Crystal record: TaNbVW9 (Imm2)

TaNbVW9 was built from VW3 (Fm-3m) by replacing 33.3% of the V by Nb in an ordered pattern, then replacing 50% of the V by Ta in an ordered pattern.

Method
We optimised the atoms and lattice with plane-wave r2SCAN, keeping the symmetry. For comparison we relaxed it with the hybrid HSE06 and the machine-learned potential PET-MAD-S 1.6.

Computing times, on virtual CPUs of a shared AMD EPYC server
Method | k-points | One run
r2SCAN | 8×8×8 | 5 min on 1 CPU
r2SCAN+SOC | 8×8×8 | 2.8 min on 8 CPUs
HSE06 | 8×8×8 | 2.8 min on 16 CPUs
PET-MAD-S 1.6 | n/a | under 1 s on 1 CPU
One run is the wall time to compute the 12-atom cell from scratch, at fixed geometry with those k-points, plus any analysis of its bands, orbitals and charges, which differs between methods.

HSE06 tends to make a metal's bands too wide and its moments too large, so a GGA is often nearer to measurement. The density of states is a broadened average over interpolated bands, and can be 20% or more from the value at the Fermi level itself.

Properties
Property | Method and value
Formation energy (eV/atom) | r2SCAN gives −0.074, HSE06 gives −0.079, PET-MAD-S 1.6 gives −0.064
Volume per atom (Å³) | r2SCAN gives 15.96, HSE06 gives 15.86, PET-MAD-S 1.6 gives 16.05
Bulk modulus (GPa) | r2SCAN gives 287, PET-MAD-S 1.6 gives 211
Density of states within 0.4 eV of E_F (states/eV per atom) | r2SCAN gives 0.41, HSE06 gives 0.34

It has no band gap in r2SCAN. It has none in HSE06 either.

Stability
At 0 K, PBEsol in a DFT program finds no imaginary vibration at the zone centre. Its r2SCAN energy of mixing from NbV2W9 and Ta2NbW9 in the Immm structure is +3 meV/atom.

Structure
data_TaNbVW9
_symmetry_space_group_name_H-M 'Imm2'
_symmetry_Int_Tables_number 44
_cell_length_a 4.488
_cell_length_b 6.347
_cell_length_c 13.449
_cell_angle_alpha 90
_cell_angle_beta 90
_cell_angle_gamma 90
loop_
_atom_site_label
_atom_site_fract_x
_atom_site_fract_y
_atom_site_fract_z
Nb1 0 0 0.9998
Ta1 0 0 0.6667
V1 0 0 0.3335
W1 0.5 0 0.1681
W2 0 0.5 0.3327
W3 0.5 0 0.4993
W4 0 0.2548 0.8335
W5 0 0.248 0.4979
W6 0 0.2471 0.1685